Relaxed structures: In3AlSb4

In In3AlSb4, every Sb atom was replaced by P or Bi. Each began in the structure of In3AlSb4, and the atoms and the lattice relaxed within its symmetry.

In3AlSb4 (R3m), relaxed in rMS-RPBEl (VASP):
{"group": "R3m", "cell": {"a": 4.591, "c": 45.063}, "sites": [["Al", "3a", 0, 0, 0.75], ["In", "3a", 0, 0, 0.0018], ["In", "3a", 0, 0, 0.25], ["In", "3a", 0, 0, 0.4985], ["Sb", "3a", 0, 0, 0.0653], ["Sb", "3a", 0, 0, 0.3131], ["Sb", "3a", 0, 0, 0.5615], ["Sb", "3a", 0, 0, 0.8098]]}

In3AlSb4 (R3m), relaxed in optB88-vdW (CP2K):
{"group": "R3m", "cell": {"a": 4.637, "c": 45.515}, "sites": [["Al", "3a", 0, 0, 0.75], ["In", "3a", 0, 0, 0.0022], ["In", "3a", 0, 0, 0.2501], ["In", "3a", 0, 0, 0.4981], ["Sb", "3a", 0, 0, 0.0657], ["Sb", "3a", 0, 0, 0.3133], ["Sb", "3a", 0, 0, 0.5613], ["Sb", "3a", 0, 0, 0.8093]]}

In3AlP4 (R3m), relaxed in optB88-vdW (CP2K):
{"group": "R3m", "cell": {"a": 4.142, "c": 40.701}, "sites": [["Al", "3a", 0, 0, 0.2499], ["In", "3a", 0, 0, 0.5024], ["In", "3a", 0, 0, 0.7499], ["In", "3a", 0, 0, 0.9972], ["P", "3a", 0, 0, 0.1916], ["P", "3a", 0, 0, 0.4391], ["P", "3a", 0, 0, 0.6865], ["P", "3a", 0, 0, 0.9333]]}

In3AlBi4 (R3m), relaxed in PBEsol (our DFT code):
{"group": "R3m", "cell": {"a": 4.688, "c": 45.913}, "sites": [["Al", "3a", 0, 0, 0.7496], ["Bi", "3a", 0, 0, 0.0656], ["Bi", "3a", 0, 0, 0.3133], ["Bi", "3a", 0, 0, 0.5614], ["Bi", "3a", 0, 0, 0.8095], ["In", "3a", 0, 0, 0.0021], ["In", "3a", 0, 0, 0.2501], ["In", "3a", 0, 0, 0.4982]]}

In3AlBi4 (R3m), relaxed in rMS-RPBEl (VASP):
{"group": "R3m", "cell": {"a": 4.739, "c": 46.351}, "sites": [["Al", "3a", 0, 0, 0.2502], ["Bi", "3a", 0, 0, 0.1902], ["Bi", "3a", 0, 0, 0.4385], ["Bi", "3a", 0, 0, 0.6868], ["Bi", "3a", 0, 0, 0.9345], ["In", "3a", 0, 0, 0.5017], ["In", "3a", 0, 0, 0.75], ["In", "3a", 0, 0, 0.9981]]}

In3AlBi4 (R3m), relaxed in HSE06 (our DFT code):
{"group": "R3m", "cell": {"a": 4.701, "c": 46.084}, "sites": [["Al", "3a", 0, 0, 0.7499], ["Bi", "3a", 0, 0, 0.0655], ["Bi", "3a", 0, 0, 0.3133], ["Bi", "3a", 0, 0, 0.5615], ["Bi", "3a", 0, 0, 0.8096], ["In", "3a", 0, 0, 0.002], ["In", "3a", 0, 0, 0.2501], ["In", "3a", 0, 0, 0.4983]]}

In3AlBi4 (R3m), relaxed in optB88-vdW (CP2K):
{"group": "R3m", "cell": {"a": 4.797, "c": 47.073}, "sites": [["Al", "3a", 0, 0, 0.7498], ["Bi", "3a", 0, 0, 0.0657], ["Bi", "3a", 0, 0, 0.3133], ["Bi", "3a", 0, 0, 0.5613], ["Bi", "3a", 0, 0, 0.8094], ["In", "3a", 0, 0, 0.0022], ["In", "3a", 0, 0, 0.2501], ["In", "3a", 0, 0, 0.4981]]}

In3AlBi4 (R3m), held on the lattice of In3AlSb4, relaxed in r2SCAN (our DFT code):
{"group": "R3m", "cell": {"a": 4.569, "c": 44.75}, "sites": [["Al", "3a", 0, 0, 0.2506], ["Bi", "3a", 0, 0, 0.1907], ["Bi", "3a", 0, 0, 0.4386], ["Bi", "3a", 0, 0, 0.6867], ["Bi", "3a", 0, 0, 0.9342], ["In", "3a", 0, 0, 0.5018], ["In", "3a", 0, 0, 0.7498], ["In", "3a", 0, 0, 0.9977]]}

In3AlBi4 (R3m), held on the lattice of In3AlSb4, relaxed in PBEsol (our DFT code):
{"group": "R3m", "cell": {"a": 4.548, "c": 44.494}, "sites": [["Al", "3a", 0, 0, 0.7491], ["Bi", "3a", 0, 0, 0.066], ["Bi", "3a", 0, 0, 0.3134], ["Bi", "3a", 0, 0, 0.5614], ["Bi", "3a", 0, 0, 0.8092], ["In", "3a", 0, 0, 0.0024], ["In", "3a", 0, 0, 0.2502], ["In", "3a", 0, 0, 0.4982]]}

In3AlBi4 (R3m), held on the lattice of In3AlSb4, relaxed in HSE06 (our DFT code):
{"group": "R3m", "cell": {"a": 4.563, "c": 44.69}, "sites": [["Al", "3a", 0, 0, 0.7495], ["Bi", "3a", 0, 0, 0.0658], ["Bi", "3a", 0, 0, 0.3133], ["Bi", "3a", 0, 0, 0.5614], ["Bi", "3a", 0, 0, 0.8094], ["In", "3a", 0, 0, 0.0023], ["In", "3a", 0, 0, 0.2502], ["In", "3a", 0, 0, 0.4982]]}

In3AlBi4 (R3m), held on the lattice of In3AlSb4, relaxed in optB88-vdW (CP2K):
{"group": "R3m", "cell": {"a": 4.64, "c": 45.469}, "sites": [["Al", "3a", 0, 0, 0.7494], ["Bi", "3a", 0, 0, 0.066], ["Bi", "3a", 0, 0, 0.3134], ["Bi", "3a", 0, 0, 0.5613], ["Bi", "3a", 0, 0, 0.8091], ["In", "3a", 0, 0, 0.0025], ["In", "3a", 0, 0, 0.2502], ["In", "3a", 0, 0, 0.4981]]}
